BaTiF6 (R-3)

This crystal was built from CaSnF6 (R-3) by replacing Ca by Ba, then replacing Sn by Ti.

PBE: plane-wave DFT (GPAW), gave the structure
SCAN: meta-GGA DFT (VASP), relaxed for itself

Computing times, on virtual CPUs of a shared server
Method | k-points | One run
PBE (GPAW) | 7×7×7 | 4 min on 2 CPUs
SCAN (VASP) | 7×7×7 | not given
One run is the wall time to compute the 8-atom cell from scratch, at fixed geometry with those k-points, plus any analysis of its bands, orbitals and charges, which differs between methods.

The crystal is trigonal (R-3). Its primitive cell in fractional coordinates:
a, b, c = 6.322, 6.322, 6.322 Å; α, β, γ = 58.4°, 58.4°, 58.4°
F 0.6347 0.2933 0.7813
F 0.7813 0.6347 0.2933
F 0.7067 0.2187 0.3653
F 0.2187 0.3653 0.7067
F 0.3653 0.7067 0.2187
F 0.2933 0.7813 0.6347
Ba 0 0 0
Ti 0.5 0.5 0.5

Ba has 6 F at 2.62 Å; Ti has 6 F at 1.89 Å.

Property | Method and value
Band gap (eV) | PBE gives 4.90, SCAN gives 5.45
Formation energy (eV/atom) | PBE gives −3.631, SCAN gives −3.924
Volume per atom (Å³) | PBE gives 21.51, SCAN gives 15.82

In PBE the gap is nearly direct; the valence edge is mainly F p; the conduction edge is mainly Ti d. The machine-learned potential PET-MAD-S 1.6 has no result, as it relaxes the parent to another structure.